Relaxed structures: La2PAs

In La2PAs, every P atom was replaced by N or Bi. Each began in the structure of La2PAs, and the atoms and the lattice relaxed within its symmetry.

La2PAs (P4/mmm), relaxed in PBEsol+D3 (GPAW):
{"group": "P4/mmm", "cell": {"a": 4.247, "c": 6.003}, "sites": [["As", "1b", 0, 0, 0.5], ["La", "1a", 0, 0, 0], ["La", "1d", 0.5, 0.5, 0.5], ["P", "1c", 0.5, 0.5, 0]]}

La2PAs (P4/mmm), relaxed in r2SCAN-L (VASP):
{"group": "P4/mmm", "cell": {"a": 4.323, "c": 6.115}, "sites": [["As", "1b", 0, 0, 0.5], ["La", "1a", 0, 0, 0], ["La", "1d", 0.5, 0.5, 0.5], ["P", "1c", 0.5, 0.5, 0]]}

La2PAs (P4/mmm), relaxed in r2SCAN+D4 (VASP):
{"group": "P4/mmm", "cell": {"a": 4.325, "c": 6.115}, "sites": [["As", "1b", 0, 0, 0.5], ["La", "1a", 0, 0, 0], ["La", "1d", 0.5, 0.5, 0.5], ["P", "1c", 0.5, 0.5, 0]]}

La2PAs (P4/mmm), relaxed in HSE06 (VASP):
{"group": "P4/mmm", "cell": {"a": 4.32, "c": 6.108}, "sites": [["As", "1b", 0, 0, 0.5], ["La", "1a", 0, 0, 0], ["La", "1d", 0.5, 0.5, 0.5], ["P", "1c", 0.5, 0.5, 0]]}

La2NAs (P4/mmm), unstable to distortion according to a learned potential, relaxed in r2SCAN (VASP):
{"group": "P4/mmm", "cell": {"a": 4.112, "c": 5.838}, "sites": [["As", "1b", 0, 0, 0.5], ["La", "1a", 0, 0, 0], ["La", "1d", 0.5, 0.5, 0.5], ["N", "1c", 0.5, 0.5, 0]]}

La2NAs (P4/mmm), unstable to distortion according to a learned potential, relaxed in r2SCAN-L (VASP):
{"group": "P4/mmm", "cell": {"a": 4.105, "c": 5.826}, "sites": [["As", "1b", 0, 0, 0.5], ["La", "1a", 0, 0, 0], ["La", "1d", 0.5, 0.5, 0.5], ["N", "1c", 0.5, 0.5, 0]]}

La2NAs (P4/mmm), unstable to distortion according to a learned potential, relaxed in HSE06 (VASP):
{"group": "P4/mmm", "cell": {"a": 4.096, "c": 5.822}, "sites": [["As", "1b", 0, 0, 0.5], ["La", "1a", 0, 0, 0], ["La", "1d", 0.5, 0.5, 0.5], ["N", "1c", 0.5, 0.5, 0]]}

La2BiAs (P4/mmm), relaxed in PBEsol (VASP):
{"group": "P4/mmm", "cell": {"a": 4.486, "c": 6.347}, "sites": [["As", "1b", 0, 0, 0.5], ["Bi", "1c", 0.5, 0.5, 0], ["La", "1a", 0, 0, 0], ["La", "1d", 0.5, 0.5, 0.5]]}

La2BiAs (P4/mmm), relaxed in PBEsol+D3 (GPAW):
{"group": "P4/mmm", "cell": {"a": 4.458, "c": 6.305}, "sites": [["As", "1b", 0, 0, 0.5], ["Bi", "1c", 0.5, 0.5, 0], ["La", "1a", 0, 0, 0], ["La", "1d", 0.5, 0.5, 0.5]]}

La2BiAs (P4/mmm), relaxed in r2SCAN-L (VASP):
{"group": "P4/mmm", "cell": {"a": 4.545, "c": 6.431}, "sites": [["As", "1b", 0, 0, 0.5], ["Bi", "1c", 0.5, 0.5, 0], ["La", "1a", 0, 0, 0], ["La", "1d", 0.5, 0.5, 0.5]]}

La2BiAs (P4/mmm), relaxed in r2SCAN+D4 (VASP):
{"group": "P4/mmm", "cell": {"a": 4.539, "c": 6.425}, "sites": [["As", "1b", 0, 0, 0.5], ["Bi", "1c", 0.5, 0.5, 0], ["La", "1a", 0, 0, 0], ["La", "1d", 0.5, 0.5, 0.5]]}

La2BiAs (P4/mmm), relaxed in HSE06 (VASP):
{"group": "P4/mmm", "cell": {"a": 4.53, "c": 6.412}, "sites": [["As", "1b", 0, 0, 0.5], ["Bi", "1c", 0.5, 0.5, 0], ["La", "1a", 0, 0, 0], ["La", "1d", 0.5, 0.5, 0.5]]}
